Relaxed structures: ZnSnSb2

In ZnSnSb2, a fraction x of the Sb atoms was replaced by P. Every composition used one cell of 16 atoms with 8 of these sites, and the atoms and the lattice relaxed.

ZnSnSb2 (Fdd2), relaxed in r2SCAN (VASP):
{"group": "Fdd2", "cell": {"a": 8.93, "b": 8.939, "c": 12.656}, "sites": [["Sb", "16b", 0.0132, 0.2628, 0.375], ["Sn", "8a", 0, 0, 0.5002], ["Zn", "8a", 0, 0, 0.9997]]}

ZnSnSb2 (Fdd2), relaxed in PBEsol (VASP):
{"group": "Fdd2", "cell": {"a": 8.886, "b": 8.895, "c": 12.588}, "sites": [["Sb", "16b", 0.014, 0.2638, 0.375], ["Sn", "8a", 0, 0, 0.5001], ["Zn", "8a", 0, 0, 0.9998]]}

ZnSnSb2 (Fdd2), relaxed in rev-vdW-DF2 (CP2K):
{"group": "Fdd2", "cell": {"a": 9.073, "b": 9.085, "c": 12.862}, "sites": [["Sb", "16b", 0.0138, 0.2634, 0.3751], ["Sn", "8a", 0, 0, 0.5002], ["Zn", "8a", 0, 0, 0.9996]]}

Zn2Sn2Sb3P (P1), relaxed in r2SCAN (VASP):
16
Lattice="3.0611 3.0793 -6.1367 3.0796 3.0799 6.146 6.1443 -6.1628 0.0088" pbc="T T T"
Sb 7.872 -1.524 -4.601
Sb 4.405 1.554 -4.594
Sn 6.053 -2.961 -3.014
Sn 6.051 3.2 -3.014
Zn 3.224 -0.115 -2.94
Zn 9.367 -0.117 -2.931
P 4.604 -1.439 -1.531
P 10.746 -1.441 -1.522
Sb 1.53 1.404 -1.531
Sb 7.672 1.403 -1.522
Zn 5.98 -0.127 -0.113
Zn 12.123 -0.129 -0.104
Sn 3.161 -2.964 -0.047
Sn 9.304 -2.965 -0.038
Sb 4.809 1.557 1.536
Sb 7.487 -1.527 1.551

Zn2Sn2Sb3P (P1), relaxed in PBEsol (VASP):
16
Lattice="3.034 3.067 -6.1021 3.0699 3.0655 6.119 6.1095 -6.1382 0.0185" pbc="T T T"
Sb 7.834 -1.513 -4.57
Sb 4.351 1.551 -4.561
Sn 6.015 -2.952 -2.993
Sn 6.012 3.184 -2.994
Zn 3.204 -0.125 -2.914
Zn 9.31 -0.128 -2.897
P 4.578 -1.425 -1.514
P 10.685 -1.428 -1.496
Sb 1.521 1.389 -1.524
Sb 7.627 1.386 -1.506
Zn 5.948 -0.125 -0.11
Zn 12.055 -0.128 -0.092
Sn 9.245 -2.953 -0.021
Sn 3.139 -2.95 -0.039
Sb 4.797 1.555 1.531
Sb 7.423 -1.519 1.559

Zn4Sn4SbP7 (P1), relaxed in PBEsol (VASP):
16
Lattice="2.8514 2.8549 -5.7119 2.8516 2.855 5.712 5.7078 -5.7147 0.0002" pbc="T T T"
P 7.282 -1.441 -4.277
P 4.174 1.431 -4.281
Sn 5.781 -2.813 -2.785
Zn 8.456 -0.146 -2.694
P 4.253 -1.288 -1.446
P 10.035 -1.338 -1.413
P 1.468 1.27 -1.439
P 7.113 1.337 -1.418
Zn 5.565 0.146 -0.131
Sn 2.934 2.781 -0.052
Sn 2.873 -2.853 0.017
Zn 0.033 -0.001 0.003
Sb 6.884 -1.434 1.421
P 4.428 1.443 1.428
Sn 2.884 0.02 2.821
Zn 5.713 2.854 2.825

ZnSnP2 (Fdd2), relaxed in r2SCAN (VASP):
{"group": "Fdd2", "cell": {"a": 7.988, "b": 7.993, "c": 11.312}, "sites": [["P", "16b", 0.0108, 0.2606, 0.375], ["Sn", "8a", 0, 0, 0.5001], ["Zn", "8a", 0, 0, 0.9998]]}

ZnSnP2 (Fdd2), relaxed in rev-vdW-DF2 (CP2K):
{"group": "Fdd2", "cell": {"a": 8.083, "b": 8.089, "c": 11.466}, "sites": [["P", "16b", 0.0122, 0.2618, 0.375], ["Sn", "8a", 0, 0, 0.5002], ["Zn", "8a", 0, 0, 0.9997]]}
